Crystal record: FePd4In5 (P4/mmm)

FePd4In5 was built from CoPd4Al5 (P4/mmm) by replacing Al by In, then replacing Co by Fe.

How was it computed?
We optimised the atoms and lattice with plane-wave PBEsol in VASP, keeping the symmetry. We then ran r2SCAN (VASP) on the result. For comparison we relaxed it with the machine-learned potential SevenNet-l3i5.

Computing times, on virtual CPUs of a shared Intel Xeon server
Method | k-points | One run
PBEsol (VASP) | 10×10×2 | not given
r2SCAN (VASP) | 10×10×2 | not given
SevenNet-l3i5 | n/a | under 1 s on 1 CPU
PBEsol+DMFT (w2dynamics) | 12×12×2 | 5.5 min on 16 CPUs
One run is the wall time to compute the 10-atom cell from scratch, at fixed geometry with those k-points, plus any analysis of its bands, orbitals and charges, which differs between methods. DMFT's k-points and times are for primitive cells, which can have fewer atoms, and one run covers its bands and all the iterations of its loop.

The anisotropy is the energy with the spins across an axis, as a mean over such directions, less that with them along it. Here that axis is the crystal's main axis of symmetry. It is the spin-orbit part alone, with no dipolar or shape energy, for a perfectly ordered crystal at 0 K, from the magnetic force theorem on a finer k-mesh than the one listed (in the first method, 20×20×4). In tests on 17 metals, PBEsol gave the measured sign for 16, but came within a factor of two for only 10. The spins were started parallel, and another order may lie lower.

Where are the atoms?
Tetragonal, P4/mmm (No. 123), with a = 3.203 Å, c = 16.366 Å
In 1d (1/2, 1/2, 1/2), 2h (1/2, 1/2, 0.0935), 2h (1/2, 1/2, 0.2968)
Fe 1a (0, 0, 0)
Pd 2g (0, 0, 0.1949), 2g (0, 0, 0.3979)

What does the calculation predict?
Property | PBEsol | SevenNet-l3i5 | r2SCAN
Formation energy (eV/atom) | −0.355 | −0.326 | n/a
Spin moment per atom (μB) | 0.18 | n/a | 0.23
Volume per atom (Å³) | 16.78 | 17.71 | n/a
Magnetocrystalline anisotropy (positive for an easy axis), in meV/atom | −0.012 | n/a | n/a

It has no band gap in PBEsol, and the states at the Fermi level are mainly Fe d and Pd d. Dynamical mean-field theory (PBEsol+DMFT in w2dynamics; U = 6.6 eV and J = 0.82 eV on Fe d) describes the paramagnet at 600 K. Such results depend on U and J. The paramagnet is a metal whose quasiparticles are damped, so its mass enhancement is rough. It has a mass enhancement of 2.4 and unscreened d moments of up to 1.6 μB.

What is known of its stability?
At 0 K, SevenNet-l3i5 finds no imaginary vibration in a supercell of 40 atoms.